Relaxed structures: Ga6P5As

In Ga6P5As, every Ga atom was replaced by Al or In. Each began in the structure of Ga6P5As, and the atoms and the lattice relaxed within its symmetry.

Ga6P5As (Pmm2), relaxed in r2SCAN (our DFT code):
{"group": "Pmm2", "cell": {"a": 3.88, "b": 11.647, "c": 5.482}, "sites": [["As", "1c", 0.5, 0, 0.7499], ["Ga", "1a", 0, 0, 0.0136], ["Ga", "1d", 0.5, 0.5, 0.4979], ["Ga", "2g", 0, 0.3345, 0.9976], ["Ga", "2h", 0.5, 0.1722, 0.4968], ["P", "1b", 0, 0.5, 0.2491], ["P", "2g", 0, 0.1697, 0.2504], ["P", "2h", 0.5, 0.3356, 0.7499]]}

Ga6P5As (Pmm2), relaxed in PBEsol (our DFT code):
{"group": "Pmm2", "cell": {"a": 3.872, "b": 11.624, "c": 5.467}, "sites": [["As", "1c", 0.5, 0, 0.7497], ["Ga", "1a", 0, 0, 0.0142], ["Ga", "1d", 0.5, 0.5, 0.4977], ["Ga", "2g", 0, 0.3346, 0.9975], ["Ga", "2h", 0.5, 0.1724, 0.4968], ["P", "1b", 0, 0.5, 0.2491], ["P", "2g", 0, 0.1698, 0.2503], ["P", "2h", 0.5, 0.3358, 0.75]]}

Ga6P5As (Pmm2), relaxed in LDA (VASP):
{"group": "Pmm2", "cell": {"a": 3.841, "b": 11.534, "c": 5.425}, "sites": [["As", "1c", 0.5, 0, 0.7497], ["Ga", "1a", 0, 0, 0.0143], ["Ga", "1d", 0.5, 0.5, 0.4977], ["Ga", "2g", 0, 0.3346, 0.9975], ["Ga", "2h", 0.5, 0.1724, 0.4968], ["P", "1b", 0, 0.5, 0.2491], ["P", "2g", 0, 0.1698, 0.2503], ["P", "2h", 0.5, 0.3358, 0.7499]]}

Al6P5As (Pmm2), relaxed in r2SCAN (our DFT code):
{"group": "Pmm2", "cell": {"a": 3.897, "b": 11.698, "c": 5.507}, "sites": [["Al", "1a", 0, 0, 0.0128], ["Al", "1d", 0.5, 0.5, 0.4979], ["Al", "2g", 0, 0.3345, 0.9978], ["Al", "2h", 0.5, 0.1718, 0.4971], ["As", "1c", 0.5, 0, 0.7497], ["P", "1b", 0, 0.5, 0.2492], ["P", "2g", 0, 0.1696, 0.2503], ["P", "2h", 0.5, 0.3355, 0.75]]}

Al6P5As (Pmm2), relaxed in PBEsol (our DFT code):
{"group": "Pmm2", "cell": {"a": 3.892, "b": 11.684, "c": 5.498}, "sites": [["Al", "1a", 0, 0, 0.0136], ["Al", "1d", 0.5, 0.5, 0.4976], ["Al", "2g", 0, 0.3346, 0.9977], ["Al", "2h", 0.5, 0.1721, 0.497], ["As", "1c", 0.5, 0, 0.7495], ["P", "1b", 0, 0.5, 0.2492], ["P", "2g", 0, 0.1698, 0.2503], ["P", "2h", 0.5, 0.3357, 0.7501]]}

Al6P5As (Pmm2), relaxed in LDA (VASP):
{"group": "Pmm2", "cell": {"a": 3.873, "b": 11.626, "c": 5.47}, "sites": [["Al", "1a", 0, 0, 0.0136], ["Al", "1d", 0.5, 0.5, 0.4976], ["Al", "2g", 0, 0.3346, 0.9976], ["Al", "2h", 0.5, 0.1721, 0.497], ["As", "1c", 0.5, 0, 0.7495], ["P", "1b", 0, 0.5, 0.2492], ["P", "2g", 0, 0.1698, 0.2503], ["P", "2h", 0.5, 0.3357, 0.7501]]}

In6P5As (Pmm2), relaxed in r2SCAN (our DFT code):
{"group": "Pmm2", "cell": {"a": 4.201, "b": 12.609, "c": 5.934}, "sites": [["As", "1c", 0.5, 0, 0.7494], ["In", "1a", 0, 0, 0.0126], ["In", "1d", 0.5, 0.5, 0.4976], ["In", "2g", 0, 0.3344, 0.9978], ["In", "2h", 0.5, 0.1716, 0.4973], ["P", "1b", 0, 0.5, 0.2491], ["P", "2g", 0, 0.1695, 0.2503], ["P", "2h", 0.5, 0.3355, 0.7502]]}

In6P5As (Pmm2), relaxed in PBEsol (our DFT code):
{"group": "Pmm2", "cell": {"a": 4.182, "b": 12.554, "c": 5.905}, "sites": [["As", "1c", 0.5, 0, 0.7492], ["In", "1a", 0, 0, 0.0131], ["In", "1d", 0.5, 0.5, 0.4974], ["In", "2g", 0, 0.3345, 0.9977], ["In", "2h", 0.5, 0.1719, 0.4973], ["P", "1b", 0, 0.5, 0.2491], ["P", "2g", 0, 0.1696, 0.2503], ["P", "2h", 0.5, 0.3357, 0.7502]]}

In6P5As (Pmm2), relaxed in LDA (VASP):
{"group": "Pmm2", "cell": {"a": 4.149, "b": 12.453, "c": 5.857}, "sites": [["As", "1c", 0.5, 0, 0.7492], ["In", "1a", 0, 0, 0.013], ["In", "1d", 0.5, 0.5, 0.4974], ["In", "2g", 0, 0.3345, 0.9977], ["In", "2h", 0.5, 0.1718, 0.4972], ["P", "1b", 0, 0.5, 0.2492], ["P", "2g", 0, 0.1696, 0.2503], ["P", "2h", 0.5, 0.3357, 0.7503]]}

Al6P5As (Pmm2), held on the lattice of Ga6P5As, relaxed in r2SCAN (our DFT code):
{"group": "Pmm2", "cell": {"a": 3.88, "b": 11.647, "c": 5.482}, "sites": [["Al", "1a", 0, 0, 0.0129], ["Al", "1d", 0.5, 0.5, 0.4978], ["Al", "2g", 0, 0.3345, 0.9978], ["Al", "2h", 0.5, 0.1718, 0.4971], ["As", "1c", 0.5, 0, 0.7496], ["P", "1b", 0, 0.5, 0.2492], ["P", "2g", 0, 0.1696, 0.2503], ["P", "2h", 0.5, 0.3355, 0.75]]}

Al6P5As (Pmm2), held on the lattice of Ga6P5As, relaxed in PBEsol (our DFT code):
{"group": "Pmm2", "cell": {"a": 3.872, "b": 11.624, "c": 5.467}, "sites": [["Al", "1a", 0, 0, 0.0137], ["Al", "1d", 0.5, 0.5, 0.4976], ["Al", "2g", 0, 0.3346, 0.9976], ["Al", "2h", 0.5, 0.1721, 0.497], ["As", "1c", 0.5, 0, 0.7494], ["P", "1b", 0, 0.5, 0.2491], ["P", "2g", 0, 0.1698, 0.2503], ["P", "2h", 0.5, 0.3357, 0.7502]]}

Al6P5As (Pmm2), held on the lattice of Ga6P5As, relaxed in LDA (VASP):
{"group": "Pmm2", "cell": {"a": 3.841, "b": 11.534, "c": 5.425}, "sites": [["Al", "1a", 0, 0, 0.0138], ["Al", "1d", 0.5, 0.5, 0.4975], ["Al", "2g", 0, 0.3346, 0.9976], ["Al", "2h", 0.5, 0.1721, 0.497], ["As", "1c", 0.5, 0, 0.7493], ["P", "1b", 0, 0.5, 0.2491], ["P", "2g", 0, 0.1698, 0.2503], ["P", "2h", 0.5, 0.3358, 0.7502]]}
